Computed properties of TiMo3C2N2 (P3m1)

This crystal was derived from WMo3N4 (P-6m2; itself made from MoN by substitution) by replacing W by Ti, then replacing 50% of the N by C in an ordered pattern.

Structure relaxed by PBEsol in the program GPAW. Also run on that structure: r2SCAN (our DFT code). Relaxed separately: the machine-learned potential MACE-MPA-0.

Computing times, on virtual CPUs of a shared Intel Xeon (Granite Rapids) server
Method | k-points | One run
PBEsol (GPAW) | 14×14×3 | not given
r2SCAN (our DFT code) | 14×14×3 | 3.5 min on 1 CPU
HSEsol (our DFT code) | 8×8×2 | 3.4 min on 2 CPUs
MACE-MPA-0 | n/a | under 1 s on 1 CPU
One run is the wall time to compute the 8-atom cell from scratch, at fixed geometry with those k-points, plus any analysis of its bands, orbitals and charges, which differs between methods.

The density of states is a broadened average over interpolated bands, and can be 20% or more from the value at the Fermi level itself. The formation energy's elemental references include diamond-cubic C. The spins were started parallel, and another order may lie lower.

The crystal is trigonal (P3m1). Its primitive cell in extended XYZ format, in Å:
8
Lattice="2.8695 0 0 -1.4347 2.4851 0 0 0 11.2007" pbc="T T T"
C 0 1.657 1.409
C 1.435 0.828 6.97
N 1.435 0.828 4.255
N 0 1.657 9.802
Mo 0 0 5.605
Mo 0 0 2.761
Mo 0 0 8.412
Ti 0 0 11.189

At 0 K, MACE-MPA-0 finds no imaginary vibration in a supercell of 32 atoms. Its PBEsol energy of mixing from TiMo3N4 and TiMo3C4 in the P-6m2 structure is −47 meV/atom.

Property | PBEsol | MACE-MPA-0 | r2SCAN
Formation energy (eV/atom) | −0.543 | −0.391 | n/a
Spin moment per atom (μB) | 0.06 | n/a | 0.10
Volume per atom (Å³) | 9.98 | 10.17 | n/a
Bulk modulus (GPa) | n/a | 337 | n/a
Density of states within 0.4 eV of E_F (states/eV per atom) | 0.43 | n/a | 0.32

It has no band gap in PBEsol, and the states at the Fermi level are mainly Mo d and Ti d.